Computed properties of Cd2SnZnO4 (Imm2)

The starting structure is that of SnO (P4/nmm), with 1/2 of the Sn replaced by Cd and 1/4 of the Sn replaced by Zn in one ordered arrangement.

The geometry is from r2SCAN (VASP, 520 eV cutoff) under symmetry constraints. Single-point runs followed with the hybrid HSE06 (VASP). Values from PBEsol (VASP) follow a separate relaxation.

Computing times, on virtual CPUs of a shared Intel Xeon server
Method | k-points | One run
r2SCAN (VASP) | 9×9×9 | not given
r2SCAN (GPAW) | 9×9×9 | 9.7 min on 8 CPUs
PBEsol (VASP) | 9×9×9 | not given
r2SCAN+D3(BJ) (VASP) | 9×9×9 | not given
MN15-L (VASP) | 9×9×9 | not given
HSE06 (VASP) | 8×8×8 | not given
HSEsol (VASP) | 5×5×5 | not given
RPA@r2SCAN (VASP) | n/a | not given
One run is the wall time to compute the 8-atom cell from scratch, at fixed geometry with those k-points, plus any analysis of its bands, orbitals and charges, which differs between methods. HSE06 (VASP) takes its exact exchange from every second k-point along each axis. The RPA's time for a cell covers about twenty starts of its program, on the primitive cell and several k-meshes, which count as one run.

A machine-learned potential finds that this structure, once disturbed, distorts and gains at least 122 meV per atom. The density of states is a broadened average over interpolated bands, and can be 20% or more from the value at the Fermi level itself.

The crystal is orthorhombic (Imm2). Its primitive cell in POSCAR format:
Cd2SnZnO4
1.0
-2.851 2.9302 3.9602
2.851 -2.9302 3.9602
2.851 2.9302 -3.9602
O Zn Cd Sn
4 1 2 1
Direct
0.0294 0.5002 0.0165
0.4837 0.5002 0.4708
0.4837 0.0129 0.9835
0.0294 0.0129 0.5292
0.302 0.802 0.5
0.8554 0.3554 0.5
0.685 0.685 0
0.1315 0.1315 0

Property | r2SCAN | HSE06 | PBEsol
Band gap (eV) | 0.37 | 0.85 | 0.00
Formation energy (eV/atom) | −1.104 | n/a | −0.985
Volume per atom (Å³) | 16.54 | n/a | 16.12
Density of states at E_F (states/eV per atom) | n/a | n/a | 0.02

In r2SCAN the gap is indirect; the valence edge is mainly O p and Sn s. Local-orbital LDA in the program SIESTA disagrees on the volume per atom, giving 13.97 Å³. The machine-learned potential MACE-MPA-0 disagrees on the volume per atom, giving 18.27 Å³.

At 0 K, the machine-learned potential MACE-MPA-0 finds it unstable, with imaginary vibration at the zone centre (down to 55i cm⁻¹). The RPA's numerical error is about 5 meV per atom in a crystal with a clear gap and 15 in one without, or at times three times that, so it doesn't resolve smaller differences. In RPA@r2SCAN (VASP), at the r2SCAN geometry, this crystal's formation energy from the elements is −1.105 eV/atom.